Relaxed structures: Y2PtN2

In Y2PtN2, every Pt atom was replaced by Ni, Pd or Sn. Each began in the structure of Y2PtN2, and the atoms and the lattice relaxed within its symmetry.

Y2NiN2 (I4/mmm), relaxed in PBEsol:
{"group": "I4/mmm", "cell": {"a": 3.424, "c": 11.876}, "sites": [["N", "4e", 0, 0, 0.1567], ["Ni", "2a", 0, 0, 0], ["Y", "4e", 0, 0, 0.3491]]}

Y2PdN2 (I4/mmm), relaxed in r2SCAN:
{"group": "I4/mmm", "cell": {"a": 3.433, "c": 12.805}, "sites": [["N", "4e", 0, 0, 0.1648], ["Pd", "2a", 0, 0, 0], ["Y", "4e", 0, 0, 0.3444]]}

Y2SnN2 (I4/mmm), relaxed in r2SCAN:
{"group": "I4/mmm", "cell": {"a": 3.438, "c": 14.614}, "sites": [["N", "4e", 0, 0, 0.1755], ["Sn", "2a", 0, 0, 0], ["Y", "4e", 0, 0, 0.3331]]}
